GaAl2SbAs2 (I-4m2)

This crystal was derived from GaAl2PAs2 (I-4m2; itself made from AlAs by substitution) by replacing P by Sb.

Method
Structure relaxed by PBEsol in the program VASP. Also run on that structure: the hybrid HSE06@PBE (GPAW). Relaxed separately: the machine-learned potential PET-OMAD-S.

Computing times, on virtual CPUs of a shared server
Method | k-points | One run
PBEsol (VASP) | 6×6×6 | not given
r2SCAN (GPAW) | 6×6×6 | 3 min on 8 CPUs
HSE06@PBE (GPAW) | 4×4×4 | 5.3 min on 2 CPUs
PET-OMAD-S | n/a | under 1 s on 1 CPU
One run is the wall time to compute the 6-atom cell from scratch, at fixed geometry with those k-points, plus any analysis of its bands, orbitals and charges, which differs between methods.

The hardness isn't simulated, but is estimated as 0.151 times the shear modulus, by Teter's empirical rule. In tests on known covalent crystals, that was typically within 20% of the measured hardness, and at times 50% off. It leaves out the hardening of real samples by alloying, dopants and other defects.

Structure
data_GaAl2SbAs2
_symmetry_space_group_name_H-M 'I-4m2'
_symmetry_Int_Tables_number 119
_cell_length_a 4.132
_cell_length_b 4.132
_cell_length_c 17.513
_cell_angle_alpha 90
_cell_angle_beta 90
_cell_angle_gamma 90
loop_
_atom_site_label
_atom_site_fract_x
_atom_site_fract_y
_atom_site_fract_z
Al1 0 0 0.3423
Sb1 0 0.5 0.25
Ga1 0 0 0
As1 0.5 0 0.079

Stability
At 0 K, PBEsol finds no imaginary vibration at the zone centre.

Properties
Property | PBEsol | HSE06@PBE | PET-OMAD-S
Band gap (eV) | 0.88 | 1.64 | n/a
Formation energy (eV/atom) | −0.253 | n/a | −0.263
Volume per atom (Å³) | 24.91 | n/a | 24.84
Bulk modulus (GPa) | 64 | n/a | 59
Vickers hardness estimate (GPa) | 5.4 | n/a | 4.9
Harmonic-mean electron mass (m_e) | 0.074 | n/a | n/a

In PBEsol the gap is direct; the valence edge is mainly Sb p and As p. r2SCAN in the program GPAW disagrees on the harmonic-mean electron mass, giving 0.193 m_e.